Relaxed structures: ZnS

Biaxial strain was applied to ZnS in the (10-10) plane. Positive strain is tensile. The atoms and the rest of the lattice relaxed, so that the only stress is the imposed one.

ZnS (P63mc), -3% biaxial strain in the (10-10) plane, relaxed in PBE (VASP):
{"group": "Cmc2_1", "cell": {"a": 3.735, "b": 6.835, "c": 30.513}, "sites": [["S", "4a", 0, 0.0154, 0.1246], ["S", "4a", 0, 0.0172, 0.9244], ["S", "4a", 0, 0.304, 0.5243], ["S", "4a", 0, 0.3383, 0.2245], ["S", "4a", 0, 0.3392, 0.8245], ["Zn", "4a", 0, 0.0121, 0.2007], ["Zn", "4a", 0, 0.0223, 0.0004], ["Zn", "4a", 0, 0.311, 0.6005], ["Zn", "4a", 0, 0.3347, 0.3006], ["Zn", "4a", 0, 0.3433, 0.9005]]}

ZnS (P63mc), -1.5% biaxial strain in the (10-10) plane, relaxed in PBE (VASP):
{"group": "Cmc2_1", "cell": {"a": 3.793, "b": 6.748, "c": 30.985}, "sites": [["S", "4a", 0, 0.0062, 0.1249], ["S", "4a", 0, 0.0079, 0.9247], ["S", "4a", 0, 0.3199, 0.5246], ["S", "4a", 0, 0.3343, 0.2248], ["S", "4a", 0, 0.3362, 0.8248], ["Zn", "4a", 0, 0.0043, 0.2003], ["Zn", "4a", 0, 0.01, 0.0001], ["Zn", "4a", 0, 0.3238, 0.6002], ["Zn", "4a", 0, 0.334, 0.3003], ["Zn", "4a", 0, 0.3377, 0.9002]]}

ZnS (P63mc), +1.5% biaxial strain in the (10-10) plane, relaxed in PBE (VASP):
{"group": "Cmc2_1", "cell": {"a": 3.908, "b": 6.592, "c": 31.928}, "sites": [["S", "4a", 0, 0.005, 0.8747], ["S", "4a", 0, 0.0072, 0.0748], ["S", "4a", 0, 0.331, 0.6748], ["S", "4a", 0, 0.3325, 0.2747], ["S", "4a", 0, 0.3445, 0.9749], ["Zn", "4a", 0, 0.004, 0.8001], ["Zn", "4a", 0, 0.0077, 0.0003], ["Zn", "4a", 0, 0.3293, 0.6002], ["Zn", "4a", 0, 0.3321, 0.2002], ["Zn", "4a", 0, 0.3416, 0.9002]]}
